Relaxed structures: WMo2S4Se2

A uniaxial stress strained WMo2S4Se2 along [010]. Positive strain is tensile. Indices refer to the conventional cell of the ordered crystal (Cm). The atoms and the rest of the lattice relaxed, so that the only stress is the imposed one.

WMo2S4Se2 (Cm), relaxed in PBE+D3(BJ) (VASP):
{"group": "Cm", "cell": {"a": 12.417, "b": 3.198, "c": 9.618, "beta": 121.46}, "sites": [["Mo", "2a", 0.1665, 0.5, 0.3313], ["Mo", "2a", 0.3327, 0, 0.6656], ["S", "2a", 0.0551, 0.5, 0.8646], ["S", "2a", 0.1662, 0.5, 0.5799], ["S", "2a", 0.2235, 0, 0.1932], ["S", "2a", 0.4993, 0.5, 0.2522], ["Se", "2a", 0.3175, 0, 0.9186], ["Se", "2a", 0.4033, 0.5, 0.5251], ["W", "2a", 0.4998, 0.5, 0.0035]]}

WMo2S4Se2 (Cm), -1.5% uniaxial strain along [010], relaxed in PBE+D3(BJ) (VASP):
{"group": "Cm", "cell": {"a": 12.465, "b": 3.15, "c": 9.627, "beta": 121.31}, "sites": [["Mo", "2a", 0.167, 0.5, 0.3339], ["Mo", "2a", 0.3333, 0, 0.6682], ["S", "2a", 0.0006, 0, 0.7472], ["S", "2a", 0.2769, 0.5, 0.8078], ["S", "2a", 0.3336, 0, 0.4194], ["S", "2a", 0.4452, 0, 0.1367], ["Se", "2a", 0.0973, 0, 0.4762], ["Se", "2a", 0.1822, 0.5, 0.0807], ["W", "2a", 0.4998, 0.5, 0.996]]}

WMo2S4Se2 (Cm), -0.75% uniaxial strain along [010], relaxed in PBE+D3(BJ) (VASP):
{"group": "Cm", "cell": {"a": 12.442, "b": 3.174, "c": 9.623, "beta": 121.38}, "sites": [["Mo", "2a", 0.1671, 0.5, 0.3342], ["Mo", "2a", 0.3334, 0, 0.6685], ["S", "2a", 0.0007, 0, 0.7475], ["S", "2a", 0.2767, 0.5, 0.8073], ["S", "2a", 0.3337, 0, 0.4197], ["S", "2a", 0.4451, 0, 0.1361], ["Se", "2a", 0.097, 0, 0.4755], ["Se", "2a", 0.1823, 0.5, 0.081], ["W", "2a", 0, 0, 0.9962]]}

WMo2S4Se2 (Cm), +0.75% uniaxial strain along [010], relaxed in PBE+D3(BJ) (VASP):
{"group": "Cm", "cell": {"a": 12.393, "b": 3.222, "c": 9.614, "beta": 121.54}, "sites": [["Mo", "2a", 0.1665, 0.5, 0.3311], ["Mo", "2a", 0.3326, 0, 0.6653], ["S", "2a", 0.0553, 0.5, 0.8652], ["S", "2a", 0.1661, 0.5, 0.5795], ["S", "2a", 0.2238, 0, 0.1938], ["S", "2a", 0.4992, 0.5, 0.2519], ["Se", "2a", 0.3173, 0, 0.9182], ["Se", "2a", 0.4036, 0.5, 0.5258], ["W", "2a", 0.4996, 0.5, 0.0032]]}

WMo2S4Se2 (Cm), +1.5% uniaxial strain along [010], relaxed in PBE+D3(BJ) (VASP):
{"group": "Cm", "cell": {"a": 12.369, "b": 3.246, "c": 9.609, "beta": 121.62}, "sites": [["Mo", "2a", 0.1664, 0.5, 0.3308], ["Mo", "2a", 0.3325, 0, 0.665], ["S", "2a", 0.0555, 0.5, 0.8659], ["S", "2a", 0.166, 0.5, 0.5792], ["S", "2a", 0.224, 0, 0.1943], ["S", "2a", 0.4992, 0.5, 0.2516], ["Se", "2a", 0.3171, 0, 0.9178], ["Se", "2a", 0.404, 0.5, 0.5264], ["W", "2a", 0.4995, 0.5, 0.003]]}

WMo2S4Se2 (Cm), +1.5% uniaxial strain along [010], other dimensions held, relaxed in PBE+D3(BJ) (VASP):
{"group": "Cm", "cell": {"a": 12.417, "b": 3.246, "c": 9.619, "beta": 121.46}, "sites": [["Mo", "2a", 0.1664, 0.5, 0.3309], ["Mo", "2a", 0.3325, 0, 0.6651], ["S", "2a", 0.0546, 0.5, 0.8651], ["S", "2a", 0.1668, 0.5, 0.5798], ["S", "2a", 0.2231, 0, 0.1935], ["S", "2a", 0.5, 0.5, 0.2523], ["Se", "2a", 0.3181, 0, 0.9186], ["Se", "2a", 0.4029, 0.5, 0.5256], ["W", "2a", 0.4996, 0.5, 0.0031]]}
